Relaxed structures: Cu2GaAlS4

In Cu2GaAlS4, every Al atom was replaced by B, Sc or Tl. Each began in the structure of Cu2GaAlS4, and the atoms and the lattice relaxed within its symmetry.

Cu2GaAlS4 (I-42m), relaxed in LDA (GPAW):
{"group": "I-42m", "cell": {"a": 5.206, "c": 10.502}, "sites": [["Al", "2b", 0, 0, 0.5], ["Cu", "4d", 0, 0.5, 0.25], ["Ga", "2a", 0, 0, 0], ["S", "8i", 0.247, 0.247, 0.6283]]}

Cu2GaAlS4 (I-42m), relaxed in r2SCAN+D3(BJ)-ATM (our DFT code):
{"group": "I-42m", "cell": {"a": 5.231, "c": 10.659}, "sites": [["Al", "2b", 0, 0, 0.5], ["Cu", "4d", 0, 0.5, 0.25], ["Ga", "2a", 0, 0, 0], ["S", "8i", 0.2478, 0.2478, 0.6253]]}

Cu2GaBS4 (I-42m), relaxed in PBEsol (our DFT code):
{"group": "I-42m", "cell": {"a": 4.981, "c": 10.259}, "sites": [["B", "2b", 0, 0, 0.5], ["Cu", "4d", 0, 0.5, 0.25], ["Ga", "2a", 0, 0, 0], ["S", "8i", 0.2177, 0.2177, 0.6167]]}

Cu2GaBS4 (I-42m), relaxed in LDA (GPAW):
{"group": "I-42m", "cell": {"a": 4.959, "c": 10.151}, "sites": [["B", "2b", 0, 0, 0.5], ["Cu", "4d", 0, 0.5, 0.25], ["Ga", "2a", 0, 0, 0], ["S", "8i", 0.2167, 0.2167, 0.6175]]}

Cu2GaScS4 (I-42m), relaxed in PBEsol (our DFT code):
{"group": "I-42m", "cell": {"a": 5.458, "c": 10.32}, "sites": [["Cu", "4d", 0, 0.5, 0.25], ["Ga", "2a", 0, 0, 0], ["S", "8i", 0.2368, 0.2368, 0.1328], ["Sc", "2b", 0, 0, 0.5]]}

Cu2GaScS4 (I-42m), relaxed in LDA (GPAW):
{"group": "I-42m", "cell": {"a": 5.414, "c": 10.267}, "sites": [["Cu", "4d", 0, 0.5, 0.25], ["Ga", "2a", 0, 0, 0], ["S", "8i", 0.2385, 0.2385, 0.1336], ["Sc", "2b", 0, 0, 0.5]]}

Cu2GaTlS4 (I-42m), relaxed in PBEsol (our DFT code):
{"group": "I-42m", "cell": {"a": 5.465, "c": 10.672}, "sites": [["Cu", "4d", 0, 0.5, 0.25], ["Ga", "2a", 0, 0, 0], ["S", "8i", 0.2282, 0.2282, 0.1386], ["Tl", "2b", 0, 0, 0.5]]}

Cu2GaTlS4 (I-42m), relaxed in LDA (GPAW):
{"group": "I-42m", "cell": {"a": 5.411, "c": 10.62}, "sites": [["Cu", "4d", 0, 0.5, 0.25], ["Ga", "2a", 0, 0, 0], ["S", "8i", 0.2305, 0.2305, 0.1389], ["Tl", "2b", 0, 0, 0.5]]}

Cu2GaTlS4 (I-42m), relaxed in r2SCAN+D3(BJ)-ATM (our DFT code):
{"group": "I-42m", "cell": {"a": 5.482, "c": 10.701}, "sites": [["Cu", "4d", 0, 0.5, 0.25], ["Ga", "2a", 0, 0, 0], ["S", "8i", 0.2276, 0.2276, 0.1369], ["Tl", "2b", 0, 0, 0.5]]}

Cu2GaScS4 (I-42m), held on the lattice of Cu2GaAlS4, relaxed in r2SCAN (our DFT code):
{"group": "I-42m", "cell": {"a": 5.25, "c": 10.704}, "sites": [["Cu", "4d", 0, 0.5, 0.25], ["Ga", "2a", 0, 0, 0], ["S", "8i", 0.2361, 0.2361, 0.1319], ["Sc", "2b", 0, 0, 0.5]]}

Cu2GaScS4 (I-42m), held on the lattice of Cu2GaAlS4, relaxed in PBEsol (our DFT code):
{"group": "I-42m", "cell": {"a": 5.235, "c": 10.587}, "sites": [["Cu", "4d", 0, 0.5, 0.25], ["Ga", "2a", 0, 0, 0], ["S", "8i", 0.2369, 0.2369, 0.1333], ["Sc", "2b", 0, 0, 0.5]]}

Cu2GaScS4 (I-42m), held on the lattice of Cu2GaAlS4, relaxed in LDA (GPAW):
{"group": "I-42m", "cell": {"a": 5.206, "c": 10.502}, "sites": [["Cu", "4d", 0, 0.5, 0.25], ["Ga", "2a", 0, 0, 0], ["S", "8i", 0.2389, 0.2389, 0.1341], ["Sc", "2b", 0, 0, 0.5]]}
